Relaxed structures: NbNiSi3

A uniaxial stress strained NbNiSi3 along [001]. Positive strain is tensile. Indices refer to the conventional cell of the ordered crystal (Cmmm). The atoms and the rest of the lattice relaxed, so that the only stress is the imposed one.

NbNiSi3 (Cmmm), relaxed in HISS:
{"group": "Cmmm", "cell": {"a": 3.798, "b": 19.984, "c": 3.654}, "sites": [["Nb", "4i", 0, 0.1807, 0], ["Ni", "4j", 0, 0.3862, 0.5], ["Si", "4i", 0, 0.443, 0], ["Si", "4j", 0, 0.0583, 0.5], ["Si", "4j", 0, 0.2803, 0.5]]}

NbNiSi3 (Cmmm), -1.6% uniaxial strain along [001], relaxed in r2SCAN:
{"group": "Cmmm", "cell": {"a": 3.841, "b": 20.296, "c": 3.624}, "sites": [["Nb", "4i", 0, 0.1818, 0], ["Ni", "4j", 0, 0.3858, 0.5], ["Si", "4i", 0, 0.4436, 0], ["Si", "4j", 0, 0.0585, 0.5], ["Si", "4j", 0, 0.2802, 0.5]]}

NbNiSi3 (Cmmm), -1.6% uniaxial strain along [001], relaxed in PBEsol:
{"group": "Cmmm", "cell": {"a": 3.836, "b": 20.264, "c": 3.601}, "sites": [["Nb", "4i", 0, 0.1812, 0], ["Ni", "4j", 0, 0.3852, 0.5], ["Si", "4i", 0, 0.4437, 0], ["Si", "4j", 0, 0.0588, 0.5], ["Si", "4j", 0, 0.28, 0.5]]}

NbNiSi3 (Cmmm), -1.6% uniaxial strain along [001], relaxed in r2SCAN+rVV10:
{"group": "Cmmm", "cell": {"a": 3.834, "b": 20.259, "c": 3.615}, "sites": [["Nb", "4i", 0, 0.1815, 0], ["Ni", "4j", 0, 0.3856, 0.5], ["Si", "4i", 0, 0.4436, 0], ["Si", "4j", 0, 0.0585, 0.5], ["Si", "4j", 0, 0.2802, 0.5]]}

NbNiSi3 (Cmmm), -1.6% uniaxial strain along [001], relaxed in HSE06:
{"group": "Cmmm", "cell": {"a": 3.832, "b": 20.191, "c": 3.61}, "sites": [["Nb", "4i", 0, 0.1812, 0], ["Ni", "4j", 0, 0.3858, 0.5], ["Si", "4i", 0, 0.4436, 0], ["Si", "4j", 0, 0.0585, 0.5], ["Si", "4j", 0, 0.2802, 0.5]]}

NbNiSi3 (Cmmm), -1.6% uniaxial strain along [001], relaxed in HISS:
{"group": "Cmmm", "cell": {"a": 3.815, "b": 20.056, "c": 3.595}, "sites": [["Nb", "4i", 0, 0.1807, 0], ["Ni", "4j", 0, 0.3858, 0.5], ["Si", "4i", 0, 0.4435, 0], ["Si", "4j", 0, 0.0585, 0.5], ["Si", "4j", 0, 0.2801, 0.5]]}

NbNiSi3 (Cmmm), -0.8% uniaxial strain along [001], relaxed in r2SCAN:
{"group": "Cmmm", "cell": {"a": 3.833, "b": 20.247, "c": 3.654}, "sites": [["Nb", "4i", 0, 0.1817, 0], ["Ni", "4j", 0, 0.386, 0.5], ["Si", "4i", 0, 0.4434, 0], ["Si", "4j", 0, 0.0583, 0.5], ["Si", "4j", 0, 0.2803, 0.5]]}

NbNiSi3 (Cmmm), -0.8% uniaxial strain along [001], relaxed in PBEsol:
{"group": "Cmmm", "cell": {"a": 3.828, "b": 20.215, "c": 3.63}, "sites": [["Nb", "4i", 0, 0.1812, 0], ["Ni", "4j", 0, 0.3855, 0.5], ["Si", "4i", 0, 0.4434, 0], ["Si", "4j", 0, 0.0586, 0.5], ["Si", "4j", 0, 0.2801, 0.5]]}

NbNiSi3 (Cmmm), -0.8% uniaxial strain along [001], relaxed in r2SCAN+rVV10:
{"group": "Cmmm", "cell": {"a": 3.826, "b": 20.213, "c": 3.644}, "sites": [["Nb", "4i", 0, 0.1815, 0], ["Ni", "4j", 0, 0.3859, 0.5], ["Si", "4i", 0, 0.4434, 0], ["Si", "4j", 0, 0.0584, 0.5], ["Si", "4j", 0, 0.2803, 0.5]]}

NbNiSi3 (Cmmm), -0.8% uniaxial strain along [001], relaxed in HSE06:
{"group": "Cmmm", "cell": {"a": 3.823, "b": 20.149, "c": 3.639}, "sites": [["Nb", "4i", 0, 0.1812, 0], ["Ni", "4j", 0, 0.386, 0.5], ["Si", "4i", 0, 0.4433, 0], ["Si", "4j", 0, 0.0584, 0.5], ["Si", "4j", 0, 0.2803, 0.5]]}

NbNiSi3 (Cmmm), -0.8% uniaxial strain along [001], relaxed in HISS:
{"group": "Cmmm", "cell": {"a": 3.806, "b": 20.019, "c": 3.625}, "sites": [["Nb", "4i", 0, 0.1807, 0], ["Ni", "4j", 0, 0.386, 0.5], ["Si", "4i", 0, 0.4433, 0], ["Si", "4j", 0, 0.0584, 0.5], ["Si", "4j", 0, 0.2802, 0.5]]}

NbNiSi3 (Cmmm), +0.8% uniaxial strain along [001], relaxed in r2SCAN:
{"group": "Cmmm", "cell": {"a": 3.819, "b": 20.165, "c": 3.712}, "sites": [["Nb", "4i", 0, 0.1818, 0], ["Ni", "4j", 0, 0.3864, 0.5], ["Si", "4i", 0, 0.4428, 0], ["Si", "4j", 0, 0.0581, 0.5], ["Si", "4j", 0, 0.2805, 0.5]]}

NbNiSi3 (Cmmm), +0.8% uniaxial strain along [001], relaxed in PBEsol:
{"group": "Cmmm", "cell": {"a": 3.812, "b": 20.125, "c": 3.688}, "sites": [["Nb", "4i", 0, 0.1811, 0], ["Ni", "4j", 0, 0.3859, 0.5], ["Si", "4i", 0, 0.4428, 0], ["Si", "4j", 0, 0.0584, 0.5], ["Si", "4j", 0, 0.2803, 0.5]]}

NbNiSi3 (Cmmm), +0.8% uniaxial strain along [001], relaxed in r2SCAN+rVV10:
{"group": "Cmmm", "cell": {"a": 3.811, "b": 20.132, "c": 3.703}, "sites": [["Nb", "4i", 0, 0.1815, 0], ["Ni", "4j", 0, 0.3863, 0.5], ["Si", "4i", 0, 0.4428, 0], ["Si", "4j", 0, 0.0582, 0.5], ["Si", "4j", 0, 0.2804, 0.5]]}

NbNiSi3 (Cmmm), +0.8% uniaxial strain along [001], relaxed in HSE06:
{"group": "Cmmm", "cell": {"a": 3.808, "b": 20.068, "c": 3.698}, "sites": [["Nb", "4i", 0, 0.1812, 0], ["Ni", "4j", 0, 0.3864, 0.5], ["Si", "4i", 0, 0.4428, 0], ["Si", "4j", 0, 0.0582, 0.5], ["Si", "4j", 0, 0.2805, 0.5]]}

NbNiSi3 (Cmmm), +0.8% uniaxial strain along [001], relaxed in HISS:
{"group": "Cmmm", "cell": {"a": 3.791, "b": 19.946, "c": 3.683}, "sites": [["Nb", "4i", 0, 0.1807, 0], ["Ni", "4j", 0, 0.3864, 0.5], ["Si", "4i", 0, 0.4428, 0], ["Si", "4j", 0, 0.0582, 0.5], ["Si", "4j", 0, 0.2804, 0.5]]}

NbNiSi3 (Cmmm), +1.6% uniaxial strain along [001], relaxed in r2SCAN:
{"group": "Cmmm", "cell": {"a": 3.812, "b": 20.129, "c": 3.742}, "sites": [["Nb", "4i", 0, 0.1818, 0], ["Ni", "4j", 0, 0.3866, 0.5], ["Si", "4i", 0, 0.4425, 0], ["Si", "4j", 0, 0.0581, 0.5], ["Si", "4j", 0, 0.2806, 0.5]]}

NbNiSi3 (Cmmm), +1.6% uniaxial strain along [001], relaxed in PBEsol:
{"group": "Cmmm", "cell": {"a": 3.805, "b": 20.086, "c": 3.718}, "sites": [["Nb", "4i", 0, 0.1811, 0], ["Ni", "4j", 0, 0.3861, 0.5], ["Si", "4i", 0, 0.4426, 0], ["Si", "4j", 0, 0.0583, 0.5], ["Si", "4j", 0, 0.2803, 0.5]]}

NbNiSi3 (Cmmm), +1.6% uniaxial strain along [001], relaxed in r2SCAN+rVV10:
{"group": "Cmmm", "cell": {"a": 3.804, "b": 20.096, "c": 3.733}, "sites": [["Nb", "4i", 0, 0.1816, 0], ["Ni", "4j", 0, 0.3865, 0.5], ["Si", "4i", 0, 0.4425, 0], ["Si", "4j", 0, 0.0581, 0.5], ["Si", "4j", 0, 0.2805, 0.5]]}

NbNiSi3 (Cmmm), +1.6% uniaxial strain along [001], relaxed in HSE06:
{"group": "Cmmm", "cell": {"a": 3.802, "b": 20.031, "c": 3.727}, "sites": [["Nb", "4i", 0, 0.1812, 0], ["Ni", "4j", 0, 0.3866, 0.5], ["Si", "4i", 0, 0.4425, 0], ["Si", "4j", 0, 0.0581, 0.5], ["Si", "4j", 0, 0.2805, 0.5]]}

NbNiSi3 (Cmmm), +1.6% uniaxial strain along [001], relaxed in HISS:
{"group": "Cmmm", "cell": {"a": 3.784, "b": 19.912, "c": 3.712}, "sites": [["Nb", "4i", 0, 0.1807, 0], ["Ni", "4j", 0, 0.3865, 0.5], ["Si", "4i", 0, 0.4425, 0], ["Si", "4j", 0, 0.0581, 0.5], ["Si", "4j", 0, 0.2805, 0.5]]}

NbNiSi3 (Cmmm), +1.6% uniaxial strain along [001], other dimensions held, relaxed in r2SCAN:
{"group": "Cmmm", "cell": {"a": 3.826, "b": 20.205, "c": 3.742}, "sites": [["Nb", "4i", 0, 0.1822, 0], ["Ni", "4j", 0, 0.3866, 0.5], ["Si", "4i", 0, 0.4426, 0], ["Si", "4j", 0, 0.0581, 0.5], ["Si", "4j", 0, 0.2806, 0.5]]}

NbNiSi3 (Cmmm), +1.6% uniaxial strain along [001], other dimensions held, relaxed in PBEsol:
{"group": "Cmmm", "cell": {"a": 3.82, "b": 20.169, "c": 3.718}, "sites": [["Nb", "4i", 0, 0.1815, 0], ["Ni", "4j", 0, 0.3861, 0.5], ["Si", "4i", 0, 0.4426, 0], ["Si", "4j", 0, 0.0583, 0.5], ["Si", "4j", 0, 0.2804, 0.5]]}

NbNiSi3 (Cmmm), +1.6% uniaxial strain along [001], other dimensions held, relaxed in r2SCAN+rVV10:
{"group": "Cmmm", "cell": {"a": 3.819, "b": 20.171, "c": 3.733}, "sites": [["Nb", "4i", 0, 0.1819, 0], ["Ni", "4j", 0, 0.3865, 0.5], ["Si", "4i", 0, 0.4426, 0], ["Si", "4j", 0, 0.0581, 0.5], ["Si", "4j", 0, 0.2805, 0.5]]}

NbNiSi3 (Cmmm), +1.6% uniaxial strain along [001], other dimensions held, relaxed in HSE06:
{"group": "Cmmm", "cell": {"a": 3.815, "b": 20.107, "c": 3.727}, "sites": [["Nb", "4i", 0, 0.1815, 0], ["Ni", "4j", 0, 0.3866, 0.5], ["Si", "4i", 0, 0.4426, 0], ["Si", "4j", 0, 0.0582, 0.5], ["Si", "4j", 0, 0.2806, 0.5]]}

NbNiSi3 (Cmmm), +1.6% uniaxial strain along [001], other dimensions held, relaxed in HISS:
{"group": "Cmmm", "cell": {"a": 3.798, "b": 19.981, "c": 3.712}, "sites": [["Nb", "4i", 0, 0.181, 0], ["Ni", "4j", 0, 0.3866, 0.5], ["Si", "4i", 0, 0.4426, 0], ["Si", "4j", 0, 0.0582, 0.5], ["Si", "4j", 0, 0.2805, 0.5]]}
